Relaxed structures: TeO2

One point defect at a time was put into TeO2: O vacancy; Te vacancy; O interstitial. The perfect cell has 24 atoms. Its lattice was held, and the atoms relaxed.

A neutral O vacancy in TeO2 (P43212), 24-atom cell, relaxed in PBE (VASP):
23
Lattice="4.9759 -4.9759 0 4.9759 4.9759 0 -4.9759 0 7.6285" pbc="T T T"
Te 4.79 -0.145 0.003
Te 4.659 4.702 0.125
O 6.251 -1.732 0.417
O 6.163 3.176 0.447
O 3.686 -0.747 1.43
Te 2.279 -2.351 1.905
Te 2.335 2.608 1.862
O 0.78 1.304 2.369
O 5.645 1.287 2.351
O 1.895 3.827 3.251
O 1.72 -1.222 3.351
Te 0.16 0.188 3.828
Te 5.174 0.154 3.846
O 3.815 -3.178 4.263
O 3.77 1.691 4.337
O 1.388 -4.264 5.194
O 1.248 0.678 5.293
Te 2.677 -2.609 5.71
Te 2.656 2.321 5.767
O 4.244 -1.228 6.098
O -0.762 -1.263 6.169
O -1.71 1.283 7.184
O 3.092 1.222 7.262

A neutral O interstitial in TeO2 (P43212), 24-atom cell, relaxed in PBE (VASP):
25
Lattice="4.9759 -4.9759 0 4.9759 4.9759 0 -4.9759 0 7.6285" pbc="T T T"
O 6.371 -1.724 0.285
O 6.198 3.221 0.457
O 3.901 -0.966 1.317
O 3.664 4.29 1.514
Te 2.393 -2.324 1.878
O 3.533 1.509 1.86
Te 2.251 2.795 1.878
O 0.757 1.383 2.243
O 6.004 1.153 2.431
O 1.827 -1.148 3.297
O 1.786 3.659 3.464
Te 0.262 0.27 3.758
Te 4.991 0.322 3.789
O 3.744 -3.186 4.2
O 3.963 1.953 4.39
O 1.379 0.885 5.164
O 1.206 -4.317 5.258
Te 2.56 -2.685 5.619
Te 2.745 2.48 5.763
O -0.577 -1.173 6.12
O 4.162 -1.336 6.227
O -1.891 1.034 6.958
O 3.248 1.284 7.169
Te 4.773 -0.201 7.62
Te -0.249 0.037 7.576
